Relaxed structures: TaReTe4

The Ta and Re atoms of TaReTe4 were arranged in different patterns on the sites that they share. All patterns used one cell of 12 atoms with 4 of these sites, and the atoms and the lattice relaxed.

TaReTe4 (Pmmn), relaxed in LDA (GPAW):
{"group": "Pmmn", "origin": 2, "cell": {"a": 3.499, "b": 13.765, "c": 6.028}, "sites": [["Re", "2b", 0.25, 0.75, 0.0903], ["Ta", "2a", 0.25, 0.25, 0.4222], ["Te", "4e", 0.25, 0.1222, 0.0771], ["Te", "4e", 0.25, 0.616, 0.4097]]}

TaReTe4 (Pmma), relaxed in LDA (GPAW):
{"group": "Pmma", "cell": {"a": 13.834, "b": 3.501, "c": 6.023}, "sites": [["Re", "2e", 0.25, 0, 0.8471], ["Ta", "2f", 0.25, 0.5, 0.3315], ["Te", "4i", 0.1163, 0, 0.1659], ["Te", "4j", 0.1233, 0.5, 0.6779]]}

TaReTe4 (Pmma), relaxed in r2SCAN+rVV10 (VASP):
{"group": "Pmma", "cell": {"a": 14.284, "b": 3.584, "c": 6.175}, "sites": [["Re", "2e", 0.25, 0, 0.8457], ["Ta", "2f", 0.25, 0.5, 0.3328], ["Te", "4i", 0.1207, 0, 0.1652], ["Te", "4j", 0.1271, 0.5, 0.6774]]}

TaReTe4 (Amm2), relaxed in rev-vdW-DF2 (VASP):
{"group": "Amm2", "cell": {"a": 13.525, "b": 3.644, "c": 6.346}, "sites": [["Re", "2a", 0, 0, 0.4113], ["Ta", "2b", 0.5, 0, 0.0778], ["Te", "4c", 0.1256, 0, 0.0788], ["Te", "4c", 0.3642, 0, 0.4105]]}

TaReTe4 (Amm2), relaxed in r2SCAN+rVV10 (VASP):
{"group": "Amm2", "cell": {"a": 13.688, "b": 3.665, "c": 6.37}, "sites": [["Re", "2a", 0, 0, 0.4113], ["Ta", "2b", 0.5, 0, 0.0778], ["Te", "4c", 0.1218, 0, 0.0786], ["Te", "4c", 0.3673, 0, 0.4108]]}
